Relaxed structures: HfTiRuPtSb2

A uniaxial stress strained HfTiRuPtSb2 along [010]. Positive strain is tensile. Indices refer to the conventional cell of the ordered crystal (Cc). On the tetragonal axes of the simpler crystal in which Hf and Ti aren't told apart, [010] is of the type <110>. The atoms and the rest of the lattice relaxed, so that the only stress is the imposed one.

HfTiRuPtSb2 (Cc), relaxed in r2SCAN:
{"group": "Cc", "cell": {"a": 8.824, "b": 8.822, "c": 7.618, "beta": 125.26}, "sites": [["Hf", "4a", 0.002, 0.3735, 0.25], ["Pt", "4a", 0.3715, 0.1281, 0.9998], ["Ru", "4a", 0.3789, 0.3794, 0.5003], ["Sb", "4a", 0.2464, 0.13, 0.2502], ["Sb", "4a", 0.2546, 0.3787, 0.7498], ["Ti", "4a", 0.4966, 0.3789, 0.25]]}

HfTiRuPtSb2 (Cc), relaxed in PBEsol:
{"group": "Cc", "cell": {"a": 8.775, "b": 8.773, "c": 7.577, "beta": 125.3}, "sites": [["Hf", "4a", 0.0018, 0.3736, 0.25], ["Pt", "4a", 0.3716, 0.1282, 0.9998], ["Ru", "4a", 0.3787, 0.3791, 0.5002], ["Sb", "4a", 0.2465, 0.1299, 0.2501], ["Sb", "4a", 0.2548, 0.3788, 0.7498], ["Ti", "4a", 0.4966, 0.3789, 0.25]]}

HfTiRuPtSb2 (Cc), relaxed in r2SCAN+rVV10:
{"group": "Cc", "cell": {"a": 8.796, "b": 8.794, "c": 7.595, "beta": 125.26}, "sites": [["Hf", "4a", 0.0019, 0.3735, 0.25], ["Pt", "4a", 0.3714, 0.1282, 0.9998], ["Ru", "4a", 0.3789, 0.3794, 0.5003], ["Sb", "4a", 0.2466, 0.1299, 0.2503], ["Sb", "4a", 0.2545, 0.3787, 0.7497], ["Ti", "4a", 0.4967, 0.3788, 0.25]]}

HfTiRuPtSb2 (Cc), +0.8% uniaxial strain along [010], relaxed in r2SCAN:
{"group": "Cc", "cell": {"a": 8.805, "b": 8.893, "c": 7.597, "beta": 125.26}, "sites": [["Hf", "4a", 0.0018, 0.3735, 0.2493], ["Pt", "4a", 0.3715, 0.128, 0.9998], ["Ru", "4a", 0.3785, 0.3792, 0.4993], ["Sb", "4a", 0.2466, 0.1299, 0.251], ["Sb", "4a", 0.2554, 0.3786, 0.751], ["Ti", "4a", 0.4961, 0.3788, 0.2495]]}

HfTiRuPtSb2 (Cc), +0.8% uniaxial strain along [010], relaxed in PBEsol:
{"group": "Cc", "cell": {"a": 8.756, "b": 8.843, "c": 7.556, "beta": 125.31}, "sites": [["Hf", "4a", 0.0016, 0.3737, 0.2493], ["Pt", "4a", 0.3716, 0.1281, 0.9999], ["Ru", "4a", 0.3783, 0.3789, 0.4993], ["Sb", "4a", 0.2467, 0.1298, 0.2509], ["Sb", "4a", 0.2556, 0.3787, 0.7511], ["Ti", "4a", 0.4961, 0.3787, 0.2495]]}

HfTiRuPtSb2 (Cc), +0.8% uniaxial strain along [010], relaxed in r2SCAN+rVV10:
{"group": "Cc", "cell": {"a": 8.777, "b": 8.864, "c": 7.574, "beta": 125.27}, "sites": [["Hf", "4a", 0.0017, 0.3736, 0.2493], ["Pt", "4a", 0.3715, 0.1281, 0.9998], ["Ru", "4a", 0.3785, 0.3792, 0.4993], ["Sb", "4a", 0.2468, 0.1297, 0.2511], ["Sb", "4a", 0.2553, 0.3786, 0.7509], ["Ti", "4a", 0.4962, 0.3787, 0.2495]]}

HfTiRuPtSb2 (Cc), +1.6% uniaxial strain along [010], relaxed in r2SCAN:
{"group": "Cc", "cell": {"a": 8.788, "b": 8.963, "c": 7.577, "beta": 125.27}, "sites": [["Hf", "4a", 0.0017, 0.3736, 0.2487], ["Pt", "4a", 0.3716, 0.1279, 0.9999], ["Ru", "4a", 0.3781, 0.3789, 0.4983], ["Sb", "4a", 0.2468, 0.1297, 0.2517], ["Sb", "4a", 0.2562, 0.3786, 0.7522], ["Ti", "4a", 0.4957, 0.3786, 0.2492]]}

HfTiRuPtSb2 (Cc), +1.6% uniaxial strain along [010], relaxed in PBEsol:
{"group": "Cc", "cell": {"a": 8.739, "b": 8.913, "c": 7.536, "beta": 125.32}, "sites": [["Hf", "4a", 0.0014, 0.3737, 0.2486], ["Pt", "4a", 0.3717, 0.128, 0.9999], ["Ru", "4a", 0.378, 0.3787, 0.4983], ["Sb", "4a", 0.2468, 0.1296, 0.2517], ["Sb", "4a", 0.2565, 0.3786, 0.7524], ["Ti", "4a", 0.4956, 0.3785, 0.2491]]}

HfTiRuPtSb2 (Cc), +1.6% uniaxial strain along [010], relaxed in r2SCAN+rVV10:
{"group": "Cc", "cell": {"a": 8.759, "b": 8.935, "c": 7.555, "beta": 125.27}, "sites": [["Hf", "4a", 0.0016, 0.3737, 0.2487], ["Pt", "4a", 0.3715, 0.128, 0.9999], ["Ru", "4a", 0.3782, 0.379, 0.4983], ["Sb", "4a", 0.2469, 0.1296, 0.2519], ["Sb", "4a", 0.256, 0.3785, 0.7521], ["Ti", "4a", 0.4958, 0.3785, 0.2491]]}

HfTiRuPtSb2 (Cc), +2.4% uniaxial strain along [010], relaxed in r2SCAN:
{"group": "Cc", "cell": {"a": 8.77, "b": 9.034, "c": 7.559, "beta": 125.27}, "sites": [["Hf", "4a", 0.0015, 0.3737, 0.2482], ["Pt", "4a", 0.3716, 0.1278, 0.9999], ["Ru", "4a", 0.3777, 0.3787, 0.4973], ["Sb", "4a", 0.2469, 0.1297, 0.2524], ["Sb", "4a", 0.2569, 0.3785, 0.7533], ["Ti", "4a", 0.4953, 0.3784, 0.2489]]}

HfTiRuPtSb2 (Cc), +2.4% uniaxial strain along [010], relaxed in PBEsol:
{"group": "Cc", "cell": {"a": 8.722, "b": 8.983, "c": 7.517, "beta": 125.32}, "sites": [["Hf", "4a", 0.0013, 0.3738, 0.248], ["Pt", "4a", 0.3718, 0.1279, 0.9999], ["Ru", "4a", 0.3776, 0.3784, 0.4973], ["Sb", "4a", 0.2469, 0.1295, 0.2524], ["Sb", "4a", 0.2572, 0.3786, 0.7535], ["Ti", "4a", 0.4952, 0.3783, 0.2488]]}

HfTiRuPtSb2 (Cc), +2.4% uniaxial strain along [010], relaxed in r2SCAN+rVV10:
{"group": "Cc", "cell": {"a": 8.742, "b": 9.005, "c": 7.536, "beta": 125.27}, "sites": [["Hf", "4a", 0.0014, 0.3738, 0.2481], ["Pt", "4a", 0.3716, 0.1279, 0.9999], ["Ru", "4a", 0.3778, 0.3788, 0.4974], ["Sb", "4a", 0.2471, 0.1295, 0.2526], ["Sb", "4a", 0.2568, 0.3784, 0.7533], ["Ti", "4a", 0.4954, 0.3783, 0.2488]]}

HfTiRuPtSb2 (Cc), +2.4% uniaxial strain along [010], other dimensions held, relaxed in r2SCAN:
{"group": "Cc", "cell": {"a": 8.824, "b": 9.034, "c": 7.618, "beta": 125.26}, "sites": [["Hf", "4a", 0.0016, 0.3737, 0.2486], ["Pt", "4a", 0.3717, 0.1277, 0.9998], ["Ru", "4a", 0.3778, 0.3788, 0.4979], ["Sb", "4a", 0.2468, 0.1299, 0.2518], ["Sb", "4a", 0.2566, 0.3786, 0.7526], ["Ti", "4a", 0.4955, 0.3786, 0.2492]]}

HfTiRuPtSb2 (Cc), +2.4% uniaxial strain along [010], other dimensions held, relaxed in PBEsol:
{"group": "Cc", "cell": {"a": 8.775, "b": 8.983, "c": 7.577, "beta": 125.3}, "sites": [["Hf", "4a", 0.0013, 0.3738, 0.2484], ["Pt", "4a", 0.3718, 0.1278, 0.9999], ["Ru", "4a", 0.3777, 0.3785, 0.4979], ["Sb", "4a", 0.2468, 0.1298, 0.2518], ["Sb", "4a", 0.257, 0.3787, 0.7529], ["Ti", "4a", 0.4954, 0.3785, 0.2491]]}

HfTiRuPtSb2 (Cc), +2.4% uniaxial strain along [010], other dimensions held, relaxed in r2SCAN+rVV10:
{"group": "Cc", "cell": {"a": 8.796, "b": 9.005, "c": 7.595, "beta": 125.26}, "sites": [["Hf", "4a", 0.0015, 0.3737, 0.2485], ["Pt", "4a", 0.3716, 0.1278, 0.9998], ["Ru", "4a", 0.3779, 0.3788, 0.4979], ["Sb", "4a", 0.2469, 0.1298, 0.252], ["Sb", "4a", 0.2565, 0.3785, 0.7526], ["Ti", "4a", 0.4956, 0.3785, 0.2491]]}
